Sc3AuIn2 (P4/mmm)

This crystal was derived from Sc3AgIn2 (P4/mmm) by replacing Ag by Au.

Method
The geometry is from r2SCAN (our DFT code, 500 eV cutoff) under symmetry constraints. Values from the hybrid HSE06 (our DFT code) follow a separate relaxation.

Computing times, on virtual CPUs of a shared AMD EPYC server
Method | k-points | One run
r2SCAN (our DFT code) | 11×11×3 | 34 s on 1 CPU
LAK (VASP) | 11×11×3 | not given
HSE06 (our DFT code) | 9×9×3 | 34 s on 4 CPUs
One run is the wall time to compute the 6-atom cell from scratch, at fixed geometry with those k-points, plus any analysis of its bands, orbitals and charges, which differs between methods.

The plasma energy is the unscreened one, from the bands' slopes on the Fermi surface, which was sampled on a fine grid of its own, and not on the k-mesh. It is not the plasmon's energy, which is shifted by transitions between bands. Among metals that have been measured, Drude fits to optical data mostly come within 10% of such values for simple and noble metals. They are up to about 40% lower for transition metals and their compounds, and lower still for strongly correlated ones. The mean over directions is a root mean square. Spin-orbit coupling can matter with Au: in tests on metals with 5d elements, it lowered the plasma energy by 5% typically and 17% at most. The product ρλ of resistivity and mean free path follows from the Fermi surface alone, which was sampled on a fine grid of its own, and not on the k-mesh. It assumes one mean free path λ for all electrons, and gives neither ρ nor λ by itself. The smaller it is, the less resistivity a thin film's or wire's surfaces add. As a guide to real films it is rough: among metals that have been measured, fits to resistivity against thickness match it for some, and are larger for most, at times tenfold. The mean over directions is a harmonic one. Spin-orbit coupling can matter with Au: in tests on W and Pt, it raised ρλ by 10 to 25%. HSE06 tends to make a metal's bands too wide and its moments too large, so a GGA is often nearer to measurement.

Structure
The crystal is tetragonal (P4/mmm). Its primitive cell in extended XYZ format, in Å:
6
Lattice="3.33 0 0 0 3.33 0 0 0 11.6175" pbc="T T T"
Sc 0 0 0
Sc 0 0 4.1
Sc 0 0 7.518
Au 1.665 1.665 5.809
In 1.665 1.665 2.043
In 1.665 1.665 9.575

Stability
At 0 K, PBEsol in our DFT code finds an imaginary vibration in a supercell of 192 atoms, which may only come from too few k-points, though HSE06 finds no imaginary vibration at the zone centre.

Properties
Method | Formation energy (eV/atom) | Volume per atom (Å³) | Drude plasma energy (mean over directions), in eV | Resistivity times mean free path, ρλ (mean over directions), in 10⁻¹⁶ Ω m²
r2SCAN | −0.651 | 21.47 | 3.94 | 14.6
HSE06 | −0.620 | 21.61 | n/a | n/a

It has no band gap in r2SCAN, and the states at the Fermi level are mainly Sc d. It has none in HSE06 either.